Crystal record: Ta4Si3Ge (Cmmm)

Ta4Si3Ge was built from Ti4Si3Ge (Cmmm; itself made from TiSi by substitution) by replacing Ti by Ta.

Method
VASP relaxed the cell in LDA, with PBE PAW potentials (Si, Ge_d, Ta_pv), a 500 eV cutoff, Gaussian smearing of 0.1 eV. A copy was also relaxed with the machine-learned potential PET-OMAD-S.

Computing times, on virtual CPUs of a shared server
Method | k-points | One run
LDA (VASP) | 7×7×10 | 3.7 min on 2 CPUs
LAK (VASP) | 7×7×10 | 8.3 min on 4 CPUs
PET-OMAD-S | n/a | under 1 s on 1 CPU
One run is the wall time to compute the 8-atom cell from scratch, at fixed geometry with those k-points, plus any analysis of its bands, orbitals and charges, which differs between methods.

A machine-learned potential finds that this structure, once disturbed, distorts and gains at least 77 meV per atom. The density of states is a broadened average over interpolated bands, and can be 20% or more from the value at the Fermi level itself.

Structure
The crystal is orthorhombic (Cmmm). Its primitive cell in POSCAR format:
Ta4Si3Ge
1.0
-4.655 0 3.5121
4.655 0 3.5121
0 3.7768 0
Si Ta Ge
3 4 1
Direct
0.5 0 0.5
0 0 0.5
0 0.5 0.5
0.7521 0.2479 0
0.7544 0.7544 0
0.2456 0.2456 0
0.2479 0.7521 0
0.5 0.5 0.5

Stability
At 0 K, PET-OMAD-S finds it unstable, with imaginary vibration at the zone centre (down to 94i cm⁻¹).

Properties
Property | LDA | PET-OMAD-S
Formation energy (eV/atom) | −0.239 | −0.248
Volume per atom (Å³) | 15.44 | 15.67
Bulk modulus (GPa) | n/a | 180
Density of states at E_F (states/eV per atom) | 0.42 | n/a

It has no band gap in LDA, and the states at the Fermi level are mainly Ta d.